Relaxed structures: CuPN2

In CuPN2, one P atom in 8 was replaced by Te, Pt or Pb. All runs used one cell of 32 atoms, in which the atoms and the lattice relaxed.

Te substituting for P in CuPN2 (I-42d), 1 in 8, spin-polarized, relaxed in r2SCAN:
{"group": "I-4", "cell": {"a": 6.359, "c": 15.941}, "sites": [["Cu", "4e", 0, 0, 0.2469], ["Cu", "4f", 0, 0.5, 0.5067], ["Cu", "8g", 0.2354, 0.7511, 0.8727], ["N", "8g", 0.0263, 0.2196, 0.4445], ["N", "8g", 0.041, 0.7561, 0.6716], ["N", "8g", 0.0418, 0.703, 0.1857], ["N", "8g", 0.0556, 0.2019, 0.9386], ["P", "2a", 0, 0, 0], ["P", "2b", 0, 0, 0.5], ["P", "2c", 0, 0.5, 0.25], ["P", "8g", 0.2294, 0.2579, 0.3817], ["Te", "2d", 0, 0.5, 0.75]]}

Te substituting for P in CuPN2 (I-42d), 1 in 8, spin-polarized, relaxed in PBEsol:
{"group": "I-4", "cell": {"a": 6.298, "c": 16.076}, "sites": [["Cu", "4e", 0, 0, 0.246], ["Cu", "4f", 0, 0.5, 0.5073], ["Cu", "8g", 0.2354, 0.7509, 0.874], ["N", "8g", 0.0238, 0.2229, 0.4446], ["N", "8g", 0.0381, 0.7613, 0.6718], ["N", "8g", 0.0387, 0.7063, 0.1857], ["N", "8g", 0.0517, 0.2053, 0.9383], ["P", "2a", 0, 0, 0], ["P", "2b", 0, 0, 0.5], ["P", "2c", 0, 0.5, 0.25], ["P", "8g", 0.2293, 0.2575, 0.3814], ["Te", "2d", 0, 0.5, 0.75]]}

Pt substituting for P in CuPN2 (I-42d), 1 in 8, spin-polarized, relaxed in r2SCAN:
{"group": "I-4", "cell": {"a": 6.329, "c": 15.877}, "sites": [["Cu", "4e", 0, 0, 0.2566], ["Cu", "4f", 0, 0.5, 0.5084], ["Cu", "8g", 0.2309, 0.7452, 0.8678], ["N", "8g", 0.0256, 0.22, 0.4436], ["N", "8g", 0.0405, 0.705, 0.1859], ["N", "8g", 0.0407, 0.7488, 0.672], ["N", "8g", 0.054, 0.2024, 0.9388], ["P", "2a", 0, 0, 0], ["P", "2b", 0, 0, 0.5], ["P", "2c", 0, 0.5, 0.25], ["P", "8g", 0.2321, 0.2569, 0.3811], ["Pt", "2d", 0, 0.5, 0.75]]}

Pt substituting for P in CuPN2 (I-42d), 1 in 8, spin-polarized, relaxed in PBEsol:
{"group": "I-4", "cell": {"a": 6.273, "c": 15.96}, "sites": [["Cu", "4e", 0, 0, 0.2551], ["Cu", "4f", 0, 0.5, 0.5077], ["Cu", "8g", 0.2317, 0.7465, 0.8698], ["N", "8g", 0.0237, 0.2221, 0.4431], ["N", "8g", 0.0374, 0.7504, 0.6731], ["N", "8g", 0.0382, 0.7084, 0.1861], ["N", "8g", 0.05, 0.2059, 0.9386], ["P", "2a", 0, 0, 0], ["P", "2b", 0, 0, 0.5], ["P", "2c", 0, 0.5, 0.25], ["P", "8g", 0.233, 0.2561, 0.3805], ["Pt", "2d", 0, 0.5, 0.75]]}

Pb substituting for P in CuPN2 (I-42d), 1 in 8, relaxed in r2SCAN:
{"group": "I-4", "cell": {"a": 6.376, "c": 15.906}, "sites": [["Cu", "4e", 0, 0, 0.2461], ["Cu", "4f", 0, 0.5, 0.5095], ["Cu", "8g", 0.2412, 0.2415, 0.1255], ["N", "8g", 0.0283, 0.2211, 0.4457], ["N", "8g", 0.0367, 0.7604, 0.6697], ["N", "8g", 0.044, 0.7029, 0.1856], ["N", "8g", 0.0546, 0.2021, 0.9384], ["P", "2a", 0, 0, 0], ["P", "2b", 0, 0, 0.5], ["P", "2c", 0, 0.5, 0.25], ["P", "8g", 0.2298, 0.2537, 0.3814], ["Pb", "2d", 0, 0.5, 0.75]]}

Pb substituting for P in CuPN2 (I-42d), 1 in 8, relaxed in PBEsol:
{"group": "I-4", "cell": {"a": 6.316, "c": 16.026}, "sites": [["Cu", "4e", 0, 0, 0.2454], ["Cu", "4f", 0, 0.5, 0.5087], ["Cu", "8g", 0.2407, 0.2412, 0.1241], ["N", "8g", 0.0265, 0.2236, 0.4454], ["N", "8g", 0.0332, 0.7639, 0.6701], ["N", "8g", 0.0415, 0.7063, 0.1858], ["N", "8g", 0.0503, 0.2054, 0.9381], ["P", "2a", 0, 0, 0], ["P", "2b", 0, 0, 0.5], ["P", "2c", 0, 0.5, 0.25], ["P", "8g", 0.2308, 0.2533, 0.381], ["Pb", "2d", 0, 0.5, 0.75]]}
